Relaxed structures from a DFT study of interstitial Si in AlN (P63mc)

They can include metastable forms and reference structures, such as a clean host or a free molecule. Learned potentials proposed many of the starting structures, and made any amorphous part.

A periodic cell (Al78N78Si), relaxed in r2SCAN:
157
Lattice="10.8748 2.6908 4.9791 6.2141 5.3816 -9.9581 -1.5535 8.0724 9.9581" pbc="T T T"
Al 7.765 6.299 -7.494
N 4.664 6.298 -5.619
N 7.764 6.312 -5.612
N 10.834 6.253 -5.515
Al 4.586 4.518 -5.09
Al 6.209 7.173 -4.986
Al 9.307 7.177 -4.951
Al 12.417 7.191 -5.031
Al 6.273 3.552 -3.169
N 4.592 4.514 -3.227
N 7.882 4.519 -3.244
N 6.214 7.147 -3.077
N 9.31 7.172 -3.058
N 12.418 7.176 -3.108
N 7.765 9.858 -3.061
N 10.879 9.859 -3.1
N 13.977 9.856 -3.118
N 15.549 7.158 -3.032
Al 3.088 3.603 -2.507
Al 7.77 6.237 -2.499
Al 4.638 6.268 -2.509
Al 10.877 6.271 -2.506
Al 13.955 6.268 -2.524
Al 6.216 8.947 -2.483
Al 9.331 8.966 -2.5
Al 12.431 8.963 -2.517
Al 15.532 8.984 -2.531
Si 5.921 3.741 -0.964
N 1.579 0.892 -0.57
N 2.913 3.594 -0.602
N 7.756 6.205 -0.578
N 10.871 6.266 -0.595
N 13.948 6.257 -0.633
N 4.558 6.415 -0.605
N 6.222 8.946 -0.581
N 9.323 8.959 -0.603
N 12.431 8.963 -0.608
N 4.679 11.649 -0.57
N 10.879 11.646 -0.593
N 14.009 11.626 -0.606
N 7.77 11.657 -0.584
Al 3.123 1.82 0.013
Al 10.957 4.476 0.009
Al 6.191 7.141 0.004
Al 9.321 7.177 -0.011
Al 12.414 7.174 -0.015
Al 3.031 7.255 0.007
Al 4.668 9.856 0.004
Al 7.774 9.853 -0.016
Al 10.876 9.854 -0.008
Al 13.985 9.853 -0.014
Al 9.323 12.544 -0.009
Al 12.469 12.484 -0.003
Al 6.222 12.554 0.011
Al 4.242 4.708 0.118
Al 8.076 4.52 0.24
N 6.772 3.262 0.376
N 0.005 1.811 1.897
N 3.117 1.796 1.907
N 1.53 4.485 1.914
N 4.598 4.515 1.945
N 10.927 4.478 1.916
N 3.087 7.171 1.899
N 6.213 7.153 1.898
N 9.325 7.201 1.886
N 12.408 7.183 1.881
N 7.771 9.847 1.872
N 4.66 9.858 1.918
N 10.873 9.87 1.891
N 13.969 9.86 1.884
N 9.312 12.532 1.883
N 12.451 12.529 1.901
N 15.542 12.544 1.911
N 6.212 12.551 1.925
N 7.943 4.581 2.104
Al 6.28 3.545 2.275
Al 3.088 3.58 2.532
Al 1.539 6.274 2.508
Al 4.653 6.291 2.525
Al 10.862 6.28 2.484
Al 6.231 8.947 2.454
Al 3.087 8.957 2.474
Al 9.329 8.977 2.486
Al 12.417 8.97 2.484
Al 4.668 11.647 2.513
Al 7.781 11.628 2.455
Al 13.991 11.643 2.492
Al 10.879 11.661 2.482
Al 9.402 3.571 2.584
Al 7.791 6.336 2.56
Al 9.273 14.291 2.564
Al 12.475 14.294 2.584
N 6.214 3.585 4.306
N 6.247 8.94 4.336
N 7.805 11.631 4.337
N 0.001 3.588 4.407
N 3.098 3.581 4.418
N 1.549 6.265 4.405
N 4.653 6.29 4.409
N 7.752 6.303 4.436
N 10.8 6.275 4.382
N 3.086 8.938 4.352
N 9.317 8.968 4.388
N 12.393 8.98 4.393
N 10.877 11.66 4.382
N 13.961 11.706 4.392
N 9.363 3.558 4.458
N 4.674 11.646 4.476
N 12.455 14.347 4.459
Al 4.684 4.472 4.943
Al 7.757 4.471 4.919
Al 4.67 9.755 4.862
Al 6.31 12.602 4.857
Al 1.551 4.478 5
Al 10.892 4.493 4.991
Al 3.096 7.161 4.996
Al 6.207 7.17 5
Al 9.288 7.184 5.005
Al 12.299 7.186 4.993
Al 1.572 9.86 4.977
Al 7.766 9.857 4.97
Al 10.85 9.876 4.988
Al 9.329 12.538 4.996
Al 12.411 12.565 4.996
Al 14.007 15.23 5.025
N 4.686 9.747 6.718
N 0.008 7.17 6.892
N 3.102 7.17 6.897
N 6.216 7.158 6.885
N 9.317 7.181 6.897
N 1.587 9.871 6.886
N 7.762 9.862 6.874
N 10.863 9.859 6.888
N 9.343 12.541 6.884
N 12.422 12.544 6.877
Al 1.554 6.271 7.477
Al 4.665 6.264 7.459
Al 7.768 6.258 7.451
Al 10.861 6.282 7.493
Al 6.217 8.948 7.468
Al 0.04 8.964 7.486
Al 3.148 8.977 7.461
Al 9.31 8.969 7.494
Al 10.882 11.647 7.481
Al 7.783 11.659 7.466
N 6.269 8.868 9.361
N 3.162 9.003 9.382
N 9.316 8.966 9.391
N 10.919 11.639 9.376
N 7.884 11.656 9.36
Al 9.32 7.17 9.966
Al 7.752 9.87 9.987
Al 10.873 9.853 9.973
Al 4.777 9.573 10.205
N 7.773 9.86 11.897
N 4.653 9.665 12.069
Al 9.334 8.958 12.461

A periodic cell (Al78N78Si, charge -2), relaxed in r2SCAN:
157
Lattice="10.8748 2.6908 4.9791 6.2141 5.3816 -9.9581 -1.5535 8.0724 9.9581" pbc="T T T"
Al 7.737 6.298 -7.514
N 4.656 6.285 -5.627
N 7.733 6.309 -5.633
N 10.797 6.249 -5.527
Al 4.622 4.501 -5.073
Al 12.39 7.187 -5.062
Al 6.19 7.178 -4.993
Al 9.275 7.17 -4.962
N 7.859 4.525 -3.275
N 4.623 4.496 -3.208
N 6.203 7.151 -3.088
N 9.296 7.175 -3.076
N 12.409 7.18 -3.13
N 15.523 7.173 -3.085
N 7.746 9.858 -3.082
N 10.867 9.855 -3.129
N 13.965 9.866 -3.131
Al 6.275 3.543 -2.941
Al 3.123 3.597 -2.489
Al 4.654 6.243 -2.492
Al 7.755 6.231 -2.476
Al 10.866 6.281 -2.52
Al 13.95 6.277 -2.54
Al 6.196 8.948 -2.499
Al 9.316 8.969 -2.519
Al 12.42 8.967 -2.537
Al 15.513 8.984 -2.543
Si 6.122 3.631 -0.753
N 1.556 0.904 -0.585
N 2.945 3.614 -0.597
N 10.902 6.307 -0.608
N 13.967 6.266 -0.644
N 4.544 6.378 -0.602
N 7.836 6.363 -0.58
N 6.19 8.937 -0.602
N 9.333 8.998 -0.622
N 12.437 8.965 -0.622
N 7.724 11.615 -0.609
N 10.86 11.617 -0.613
N 13.995 11.616 -0.616
N 4.651 11.655 -0.596
Al 3.14 1.814 -0.012
Al 10.954 4.513 -0.008
Al 6.195 7.113 -0.017
Al 3.033 7.231 -0.002
Al 9.365 7.231 -0.009
Al 12.442 7.182 -0.018
Al 7.748 9.828 -0.04
Al 13.989 9.848 -0.019
Al 4.649 9.859 -0.027
Al 10.883 9.853 -0.02
Al 9.283 12.471 -0.016
Al 12.44 12.473 -0.025
Al 6.203 12.557 -0.022
Al 4.377 4.63 0.117
Al 8.012 4.615 0.167
N 7.243 2.985 0.488
N -0.022 1.82 1.884
N 3.081 1.789 1.89
N 1.523 4.488 1.912
N 10.922 4.502 1.903
N 3.075 7.166 1.893
N 6.194 7.171 1.886
N 9.351 7.24 1.891
N 12.432 7.184 1.881
N 7.754 9.84 1.853
N 13.978 9.849 1.88
N 4.639 9.863 1.88
N 10.882 9.871 1.881
N 9.279 12.49 1.879
N 12.434 12.517 1.885
N 6.192 12.555 1.887
N 15.521 12.553 1.9
N 4.618 4.492 1.973
N 7.929 4.672 2.094
Al 6.341 3.505 2.215
Al 6.203 8.956 2.432
Al 7.743 11.617 2.441
Al 3.088 3.571 2.517
Al 9.366 3.616 2.545
Al 1.522 6.278 2.504
Al 4.651 6.278 2.508
Al 10.871 6.298 2.484
Al 3.078 8.958 2.455
Al 9.328 9.001 2.481
Al 12.423 8.969 2.483
Al 13.977 11.639 2.478
Al 4.64 11.656 2.461
Al 10.864 11.66 2.472
Al 9.216 14.262 2.548
Al 12.418 14.301 2.539
Al 7.79 6.396 2.552
N 6.216 3.58 4.294
N 3.083 8.949 4.329
N 6.227 8.954 4.312
N 7.772 11.634 4.32
N -0.032 3.602 4.401
N 3.074 3.578 4.406
N 9.343 3.585 4.432
N 1.515 6.279 4.399
N 4.635 6.293 4.392
N 7.748 6.337 4.434
N 10.808 6.294 4.385
N 9.304 8.989 4.381
N 12.376 8.987 4.39
N 4.656 11.652 4.373
N 10.858 11.662 4.371
N 13.945 11.692 4.378
N 12.424 14.34 4.427
Al 4.657 9.8 4.848
Al 6.255 12.588 4.847
Al 4.674 4.467 4.907
Al 7.743 4.493 4.895
Al 1.528 4.486 4.982
Al 10.877 4.503 4.975
Al 3.077 7.174 4.978
Al 6.186 7.185 4.977
Al 9.289 7.206 5.006
Al 12.327 7.192 4.989
Al 1.578 9.868 4.971
Al 7.743 9.865 4.962
Al 10.837 9.882 4.99
Al 9.301 12.539 4.976
Al 12.397 12.563 4.976
Al 13.973 15.245 4.972
N 4.669 9.752 6.682
N 6.196 7.148 6.852
N -0.014 7.185 6.883
N 3.087 7.167 6.871
N 9.303 7.203 6.9
N 1.582 9.873 6.877
N 7.732 9.877 6.858
N 10.843 9.867 6.89
N 12.412 12.549 6.86
N 9.34 12.555 6.854
Al 4.645 6.261 7.439
Al 7.749 6.269 7.44
Al 6.183 8.942 7.442
Al 7.767 11.688 7.445
Al 1.534 6.274 7.454
Al 10.845 6.293 7.486
Al 0.028 8.98 7.474
Al 3.145 8.981 7.478
Al 9.265 8.999 7.521
Al 10.867 11.661 7.473
N 6.195 8.795 9.296
N 7.91 11.76 9.301
N 3.061 8.847 9.373
N 9.229 9.02 9.407
N 10.921 11.664 9.366
Al 9.277 7.217 9.951
Al 10.813 9.873 9.96
Al 7.47 10.033 10.013
Al 4.66 9.576 10.121
N 7.735 9.882 11.919
N 4.564 9.622 12.048
Al 9.295 8.978 12.428

A periodic cell (Al78N78Si, charge -1, atomic moments summing to 0.4 μB), relaxed in r2SCAN:
157
Lattice="10.8748 2.6908 4.9791 6.2141 5.3816 -9.9581 -1.5535 8.0724 9.9581" pbc="T T T"
Al 7.758 6.304 -7.51
N 4.657 6.302 -5.635
N 7.752 6.316 -5.63
N 10.815 6.256 -5.526
Al 4.594 4.517 -5.1
Al 12.402 7.195 -5.06
Al 6.201 7.17 -4.99
Al 9.29 7.18 -4.957
N 4.59 4.52 -3.25
N 7.893 4.521 -3.284
Al 6.277 3.549 -3.135
N 6.21 7.149 -3.083
N 9.293 7.172 -3.065
N 12.407 7.184 -3.13
N 15.537 7.167 -3.056
N 7.755 9.864 -3.073
N 10.867 9.865 -3.114
N 13.969 9.864 -3.134
Al 3.117 3.606 -2.492
Al 4.652 6.25 -2.494
Al 7.751 6.216 -2.483
Al 10.865 6.282 -2.515
Al 13.945 6.278 -2.541
Al 6.208 8.947 -2.494
Al 9.319 8.967 -2.511
Al 12.422 8.97 -2.533
Al 15.523 8.99 -2.545
Si 5.936 3.742 -0.968
N 13.948 6.265 -0.652
N 1.569 0.897 -0.582
N 2.887 3.607 -0.593
N 7.789 6.268 -0.567
N 10.879 6.286 -0.603
N 4.534 6.437 -0.598
N 6.206 8.949 -0.594
N 9.325 8.979 -0.614
N 12.429 8.967 -0.621
N 7.753 11.648 -0.596
N 10.872 11.644 -0.604
N 13.997 11.629 -0.61
N 4.667 11.654 -0.585
Al 3.124 1.826 -0.003
Al 10.942 4.494 -0.002
Al 6.186 7.137 -0.009
Al 9.333 7.201 -0.011
Al 12.424 7.18 -0.015
Al 3.018 7.263 0.003
Al 7.761 9.85 -0.033
Al 4.656 9.861 -0.011
Al 10.878 9.86 -0.018
Al 13.983 9.852 -0.017
Al 9.309 12.526 -0.013
Al 12.453 12.496 -0.014
Al 6.213 12.559 -0.005
Al 4.269 4.698 0.088
Al 8.029 4.548 0.207
N 6.824 3.234 0.403
N -0.004 1.817 1.883
N 3.109 1.798 1.894
N 1.517 4.495 1.914
N 4.594 4.513 1.932
N 10.927 4.49 1.905
N 3.075 7.18 1.896
N 6.205 7.155 1.888
N 9.336 7.22 1.887
N 12.418 7.184 1.882
N 7.764 9.847 1.857
N 4.652 9.861 1.901
N 10.876 9.875 1.882
N 13.975 9.857 1.88
N 9.3 12.52 1.88
N 12.445 12.524 1.89
N 6.205 12.555 1.907
N 15.532 12.55 1.902
N 7.947 4.61 2.102
Al 6.289 3.542 2.244
Al 6.223 8.947 2.436
Al 7.769 11.625 2.442
Al 3.082 3.584 2.514
Al 1.531 6.283 2.504
Al 4.645 6.289 2.508
Al 10.867 6.29 2.481
Al 7.793 6.355 2.548
Al 3.077 8.966 2.461
Al 9.329 8.991 2.479
Al 12.42 8.971 2.479
Al 13.985 11.639 2.485
Al 4.656 11.654 2.488
Al 10.872 11.663 2.476
Al 9.259 14.286 2.549
Al 9.394 3.587 2.561
Al 12.457 14.296 2.556
N 6.206 3.592 4.294
N 3.079 8.949 4.335
N 6.245 8.944 4.316
N 7.794 11.63 4.32
N -0.012 3.59 4.401
N 3.083 3.586 4.403
N 9.355 3.565 4.441
N 1.534 6.277 4.401
N 4.639 6.296 4.396
N 7.745 6.318 4.429
N 10.788 6.284 4.379
N 9.307 8.98 4.381
N 12.375 8.995 4.389
N 4.667 11.649 4.429
N 10.86 11.675 4.377
N 13.946 11.716 4.383
N 12.443 14.353 4.437
Al 4.667 9.769 4.841
Al 6.292 12.6 4.836
Al 4.671 4.475 4.927
Al 7.752 4.482 4.896
Al 1.539 4.486 4.99
Al 10.884 4.499 4.976
Al 3.086 7.176 4.988
Al 6.194 7.178 4.987
Al 9.28 7.196 5
Al 12.289 7.201 4.993
Al 1.572 9.873 4.973
Al 7.754 9.863 4.963
Al 10.835 9.89 4.983
Al 9.307 12.547 4.988
Al 12.398 12.575 4.982
Al 13.993 15.237 5.004
N 4.692 9.735 6.677
N -0.003 7.181 6.888
N 3.094 7.182 6.887
N 6.209 7.159 6.873
N 9.308 7.19 6.894
N 1.588 9.878 6.88
N 7.754 9.868 6.866
N 10.855 9.87 6.885
N 9.337 12.551 6.874
N 12.41 12.553 6.863
Al 4.652 6.272 7.448
Al 7.758 6.263 7.445
Al 1.547 6.279 7.465
Al 10.852 6.287 7.486
Al 0.039 8.977 7.476
Al 3.158 9.003 7.474
Al 6.205 8.954 7.454
Al 9.298 8.98 7.49
Al 7.771 11.67 7.454
Al 10.872 11.66 7.477
N 6.245 8.87 9.343
N 7.873 11.683 9.345
N 3.126 8.947 9.39
N 9.294 8.982 9.389
N 10.912 11.654 9.371
Al 9.307 7.18 9.957
Al 7.709 9.899 9.974
Al 10.857 9.868 9.969
Al 4.732 9.605 10.165
N 7.761 9.869 11.885
N 4.63 9.65 12.059
Al 9.321 8.966 12.448

A periodic cell (Al78N78Si, charge +1, atomic moments summing to 0.5 μB), relaxed in r2SCAN:
157
Lattice="10.8748 2.6908 4.9791 6.2141 5.3816 -9.9581 -1.5535 8.0724 9.9581" pbc="T T T"
Al 7.762 6.268 -7.474
N 4.641 6.283 -5.552
N 7.747 6.266 -5.581
N 10.868 6.265 -5.593
Al 4.658 4.488 -4.964
Al 7.76 4.478 -4.971
Al 9.308 7.138 -5.021
Al 12.431 7.14 -5.013
Al 6.201 7.167 -4.97
N 4.667 4.478 -3.058
N 7.759 4.467 -3.069
N 9.309 7.104 -3.142
N 12.434 7.113 -3.133
N 6.226 7.173 -3.068
N 15.539 7.182 -3.07
N 7.692 9.892 -3.149
N 14.024 9.885 -3.133
N 10.852 9.85 -2.99
Al 9.154 8.879 -2.683
Al 12.543 8.893 -2.654
Al 3.121 3.571 -2.476
Al 6.215 3.572 -2.471
Al 7.763 6.249 -2.479
Al 4.703 6.262 -2.459
Al 10.873 6.276 -2.481
Al 13.996 6.275 -2.464
Al 6.181 8.971 -2.489
Al 15.547 8.972 -2.477
Al 10.774 9.815 -0.993
N 9.186 8.894 -0.812
N 12.488 8.894 -0.794
N 10.839 11.755 -0.81
N 1.557 0.894 -0.586
N 3.113 3.581 -0.571
N 6.213 3.579 -0.57
N 4.68 6.272 -0.559
N 7.772 6.264 -0.578
N 10.876 6.295 -0.585
N 13.981 6.28 -0.568
N 6.202 8.969 -0.586
N 4.664 11.66 -0.587
N 7.771 11.653 -0.609
N 13.97 11.653 -0.594
Al 3.107 1.787 0.007
Al 4.666 4.477 0.028
Al 7.765 4.477 0.018
Al 10.875 4.492 0
Al 6.23 7.177 0.013
Al 9.32 7.193 -0.022
Al 12.431 7.183 -0.01
Al 4.666 9.874 0.012
Al 7.775 9.858 -0.032
Al 13.939 9.864 0.003
Al 9.323 12.549 -0.034
Al 12.402 12.516 -0.004
Al 6.22 12.551 -0.005
Al 1.57 4.431 0.096
Al 3.166 7.186 0.096
Si 11.439 10.184 1.048
N 0.004 1.786 1.899
N 3.104 1.794 1.911
N 4.663 4.485 1.935
N 7.771 4.49 1.918
N 10.881 4.51 1.902
N 6.228 7.183 1.917
N 9.347 7.22 1.889
N 12.444 7.207 1.918
N 4.678 9.878 1.906
N 7.814 9.865 1.884
N 6.23 12.548 1.897
N 9.349 12.545 1.895
N 12.408 12.576 1.95
N 15.503 12.552 1.907
N 1.558 4.455 1.971
N 3.142 7.187 1.972
N 13.998 9.838 1.961
Al 3.116 3.58 2.526
Al 6.219 3.593 2.507
Al 9.338 3.596 2.48
Al 1.547 6.286 2.469
Al 4.684 6.277 2.527
Al 7.791 6.291 2.476
Al 10.884 6.295 2.501
Al 3.133 8.986 2.523
Al 6.23 8.986 2.484
Al 4.668 11.667 2.499
Al 7.78 11.656 2.496
Al 13.975 11.658 2.533
Al 9.314 14.36 2.473
Al 12.449 14.388 2.498
Al 9.28 8.949 2.608
N 10.945 9.899 2.617
Al 12.611 8.854 2.772
Al 10.86 11.873 2.756
N -0.027 3.57 4.397
N 3.104 3.584 4.438
N 6.214 3.584 4.426
N 9.339 3.587 4.374
N 1.536 6.29 4.364
N 4.673 6.274 4.44
N 7.79 6.283 4.366
N 10.887 6.288 4.406
N 3.114 8.988 4.404
N 6.216 8.991 4.379
N 4.656 11.664 4.398
N 7.773 11.661 4.401
N 13.978 11.653 4.43
N 12.453 14.356 4.391
N 9.275 8.947 4.485
N 12.511 8.92 4.594
N 10.872 11.753 4.576
Al 1.509 4.503 4.926
Al 7.799 4.496 4.939
Al 3.078 7.192 4.933
Al 6.252 7.199 4.943
Al 10.881 9.872 4.937
Al 4.66 4.478 4.992
Al 10.88 4.482 4.98
Al 9.325 7.162 5.021
Al 1.549 9.867 4.983
Al 4.663 9.872 4.992
Al 7.751 9.875 5.029
Al 13.997 15.259 4.986
Al 9.28 12.584 5.065
Al 12.466 12.592 5.063
N 3.054 7.206 6.814
N 6.259 7.203 6.825
N -0.017 7.184 6.876
N 9.329 7.166 6.904
N 1.546 9.871 6.885
N 4.661 9.855 6.894
N 7.76 9.875 6.916
N 10.874 9.87 6.871
N 9.3 12.559 6.936
N 12.455 12.562 6.935
Al 4.653 6.415 7.289
Al 1.533 6.287 7.443
Al 7.774 6.279 7.467
Al 10.864 6.259 7.492
Al -0.005 8.973 7.47
Al 3.095 8.977 7.469
Al 6.22 8.972 7.492
Al 9.329 8.972 7.467
Al 7.756 11.658 7.508
Al 10.877 11.655 7.468
N 6.211 8.948 9.392
N 3.102 8.97 9.377
N 9.318 8.963 9.372
N 7.762 11.658 9.398
N 10.871 11.666 9.373
Al 9.302 7.172 9.96
Al 4.663 9.857 9.968
Al 7.768 9.857 9.961
Al 10.862 9.873 9.953
N 4.663 9.873 11.876
N 7.777 9.876 11.857
Al 9.317 8.97 12.45

A periodic cell (Al78N78Si, charge +3, atomic moments summing to 0.6 μB), relaxed in r2SCAN:
157
Lattice="10.8748 2.6908 4.9791 6.2141 5.3816 -9.9581 -1.5535 8.0724 9.9581" pbc="T T T"
Si 6.212 5.382 -8.646
Al 7.943 6.376 -7.274
N 10.869 6.275 -5.559
N 4.645 6.282 -5.479
N 7.783 6.279 -5.472
Al 12.417 7.179 -4.983
Al 4.654 4.476 -4.906
Al 7.78 4.472 -4.898
Al 6.214 7.178 -4.906
Al 9.358 7.192 -4.908
N 12.455 7.182 -3.081
N 15.668 7.247 -3.067
N 7.762 9.842 -3.087
N 10.86 9.868 -3.08
N 13.942 9.883 -3.086
N 4.666 4.483 -3.04
N 7.779 4.475 -3.031
N 6.219 7.163 -3.04
N 9.341 7.172 -3.038
Al 3.111 3.591 -2.473
Al 6.217 3.58 -2.457
Al 4.658 6.277 -2.455
Al 7.78 6.275 -2.456
Al 10.89 6.271 -2.467
Al 13.961 6.261 -2.49
Al 6.216 8.956 -2.473
Al 9.319 8.969 -2.473
Al 12.388 8.976 -2.481
Al 15.352 9.068 -2.301
N 1.599 0.915 -0.66
N 4.664 11.603 -0.659
N 3.107 3.587 -0.579
N 6.212 3.582 -0.573
N 4.659 6.277 -0.569
N 7.774 6.277 -0.573
N 10.892 6.279 -0.573
N 14.012 6.293 -0.613
N 6.216 8.961 -0.579
N 9.322 8.969 -0.58
N 12.43 8.972 -0.587
N 7.801 11.634 -0.616
N 13.978 11.645 -0.591
N 10.876 11.655 -0.589
Al 6.255 12.528 -0.284
Al 3.137 1.806 -0.006
Al 1.563 4.492 -0.003
Al 4.665 4.486 0.008
Al 7.761 4.486 -0.005
Al 10.885 4.488 0.001
Al 3.102 7.163 0.005
Al 6.217 7.164 0.009
Al 9.324 7.177 0.001
Al 12.441 7.183 0.002
Al 4.659 9.825 -0.006
Al 7.77 9.846 0
Al 10.87 9.865 0.008
Al 12.425 12.546 0.001
Al 9.337 12.555 -0.006
Al 13.942 9.881 0.067
N -0.002 1.635 1.92
N 3.14 1.807 1.901
N 1.545 4.445 1.898
N 4.663 4.484 1.904
N 7.753 4.491 1.888
N 10.881 4.498 1.923
N 3.098 7.15 1.904
N 6.214 7.167 1.905
N 9.311 7.19 1.899
N 12.445 7.183 1.895
N 4.657 9.819 1.9
N 7.74 9.886 1.901
N 10.864 9.864 1.906
N 13.973 9.862 1.937
N 12.417 12.537 1.899
N 15.536 12.519 1.881
N 6.08 12.63 1.915
N 9.293 12.563 1.899
Al 9.296 3.597 2.401
Al 10.876 6.324 2.446
Al 12.4 14.323 2.448
Al 3.129 3.608 2.499
Al 6.211 3.589 2.485
Al 1.548 6.259 2.491
Al 4.663 6.272 2.492
Al 7.766 6.278 2.485
Al 3.094 8.922 2.495
Al 6.225 8.932 2.504
Al 9.312 8.978 2.494
Al 12.418 8.971 2.508
Al 7.79 11.644 2.503
Al 10.864 11.649 2.495
Al 13.974 11.652 2.502
Al 9.351 14.352 2.501
Al 4.66 11.45 2.679
N 9.279 3.605 4.32
N 0.001 3.545 4.366
N 3.108 3.573 4.393
N 6.207 3.582 4.388
N 1.555 6.257 4.39
N 4.662 6.274 4.388
N 7.764 6.28 4.388
N 10.872 6.317 4.364
N 3.117 8.962 4.387
N 6.21 8.97 4.398
N 9.308 8.977 4.394
N 12.418 8.967 4.402
N 7.743 11.671 4.383
N 10.859 11.656 4.395
N 13.975 11.654 4.399
N 12.394 14.325 4.366
N 4.663 11.639 4.482
Al 10.876 4.525 4.669
Al 13.946 15.217 4.685
Al 1.555 4.465 4.976
Al 4.656 4.488 4.98
Al 7.736 4.499 4.962
Al 3.111 7.162 4.973
Al 6.209 7.172 4.982
Al 9.304 7.187 4.97
Al 4.662 9.817 5.047
Al 1.575 9.868 4.966
Al 7.76 9.864 4.995
Al 10.866 9.862 4.987
Al 12.418 12.533 4.974
Al 9.318 12.555 4.994
N 9.324 7.146 6.875
N 0.014 7.163 6.887
N 3.112 7.176 6.87
N 6.207 7.183 6.88
N 1.579 9.883 6.858
N 4.666 9.858 6.917
N 7.774 9.863 6.893
N 10.877 9.858 6.889
N 9.328 12.553 6.893
N 12.447 12.566 6.878
Al 1.588 6.25 7.425
Al 0.036 8.981 7.381
Al 4.659 6.28 7.47
Al 7.74 6.302 7.473
Al 10.871 6.294 7.468
Al 3.111 8.963 7.476
Al 6.22 8.967 7.489
Al 9.325 8.962 7.475
Al 7.782 11.65 7.503
Al 10.878 11.652 7.476
N 3.109 8.962 9.373
N 6.219 8.96 9.386
N 9.328 8.951 9.382
N 7.779 11.652 9.403
N 10.887 11.659 9.383
Al 9.319 7.149 9.946
Al 10.887 9.854 9.945
Al 4.663 9.864 9.955
Al 7.769 9.851 9.957
N 7.764 9.849 11.878
N 4.66 9.866 11.855
Al 9.328 8.925 12.362

A periodic cell (Al32N32Si, charge +2), relaxed in r2SCAN:
65
Lattice="7.7677 2.6908 -4.9791 -1.5535 8.0724 -4.9791 7.7677 2.6908 4.9791" pbc="T T T"
N 4.654 9.84 -7.96
N 7.817 9.84 -7.82
Al 6.207 8.934 -7.411
N 4.655 6.232 -5.61
N 7.814 6.213 -5.598
N 3.018 8.889 -5.647
N 10.913 11.633 -5.594
N 9.377 8.915 -5.53
N 6.203 8.935 -5.421
Al 4.495 9.905 -5.179
Al 6.227 7.016 -5.073
Al 7.854 9.863 -5.092
Al 3.143 7.133 -4.988
Al 9.344 7.125 -4.963
Al 10.915 9.839 -4.975
Al 7.729 4.469 -4.943
Al 12.374 12.543 -4.862
Al 0.226 7.057 -4.649
Al 6.058 8.932 -3.385
N 4.452 9.833 -3.339
N 6.21 7.122 -3.17
N 10.82 4.434 -3.11
N 1.566 4.458 -3.087
N 4.644 4.492 -3.09
N 7.777 4.472 -3.07
N 3.111 7.138 -3.087
N 9.328 7.147 -3.082
N 12.464 7.122 -3.088
N 7.783 9.84 -3.077
N 10.882 9.824 -3.095
N 13.985 9.858 -3.033
Al 3.129 3.583 -2.495
Al 6.194 3.61 -2.525
Al 10.896 6.246 -2.528
Al 4.676 6.271 -2.49
Al 7.766 6.291 -2.503
Al 3.071 8.929 -2.534
Al 9.359 8.915 -2.473
Al 12.433 8.907 -2.516
Al 10.85 11.596 -2.519
Al 9.308 3.607 -2.423
Al 1.638 6.206 -2.414
Si 6.593 10.251 -1.492
N 6.2 3.612 -0.66
N 1.477 0.698 -0.641
N 3.109 3.527 -0.599
N 4.7 6.281 -0.589
N 7.764 6.294 -0.617
N 10.88 6.252 -0.634
N 9.364 8.917 -0.564
N 9.33 3.6 -0.526
N 13.945 6.254 -0.518
N 6.352 9.035 -0.287
Al 7.723 4.506 -0.056
Al 10.927 4.495 -0.057
Al 3.087 1.737 -0.028
Al 4.665 4.468 0.001
Al 9.343 7.119 -0.012
Al 6.243 7.162 0.031
Al 12.388 7.16 -0.003
N 7.749 4.525 1.816
N 10.936 4.506 1.834
Al 9.358 3.703 2.172
Al 6.272 3.465 2.475
Al 7.782 6.264 2.467

A periodic cell (Al32N32Si, charge +2), relaxed in r2SCAN:
65
Lattice="7.7677 2.6908 -4.9791 -1.5535 8.0724 -4.9791 7.7677 2.6908 4.9791" pbc="T T T"
N 7.745 9.828 -8.093
N 4.659 9.898 -8.085
Al 6.175 8.956 -7.48
N 7.698 6.282 -5.844
N 4.636 6.257 -5.579
N 3.107 8.918 -5.608
N 6.191 8.949 -5.583
N 9.304 8.955 -5.614
N 10.887 11.683 -5.605
Si 7.876 4.541 -5.409
Al 9.267 7.168 -5.19
Al 4.716 4.497 -4.975
Al 3.091 7.147 -5.004
Al 6.189 7.144 -5.035
Al 4.627 9.829 -4.979
Al 10.85 9.866 -5.015
Al 12.447 12.598 -5.004
Al 7.75 9.746 -4.929
Al 8.983 5.171 -3.568
N 1.594 4.482 -3.088
N 4.696 4.475 -3.089
N 10.699 4.464 -3.111
N 9.229 7.009 -3.115
N 3.068 7.179 -3.107
N 6.166 7.16 -3.104
N 12.398 7.175 -3.082
N 7.738 9.742 -3.091
N 10.831 9.827 -3.118
N 4.601 9.853 -3.091
N 13.882 9.89 -3.091
Al 3.13 3.573 -2.525
Al 1.547 6.253 -2.535
Al 4.613 6.266 -2.512
Al 9.299 8.923 -2.517
Al 3.069 8.956 -2.522
Al 6.148 8.96 -2.503
Al 12.39 8.965 -2.491
Al 10.894 11.629 -2.528
Al 6.197 3.572 -2.396
Al 10.939 6.297 -2.425
N 7.841 4.516 -2.303
Al 9.353 3.33 -2.174
Al 7.564 6.421 -2.178
N 1.53 0.824 -0.862
N 14.104 6.355 -0.654
N 3.068 3.552 -0.615
N 4.624 6.262 -0.618
N 10.907 6.268 -0.574
N 9.313 8.946 -0.629
N 6.176 8.971 -0.618
N 6.114 3.532 -0.516
N 9.406 3.485 -0.361
N 7.722 6.391 -0.365
Al 3.1 1.721 -0.22
Al 7.74 4.465 -0.172
Al 7.739 9.845 -0.071
Al 4.606 4.474 0.002
Al 10.931 4.482 0.043
Al 6.098 7.226 0.047
Al 9.359 7.199 0.03
N 7.755 4.463 1.792
N 10.917 4.481 1.904
Al 9.326 3.525 2.229
Al 7.724 6.292 2.221
Al 6.218 3.591 2.368
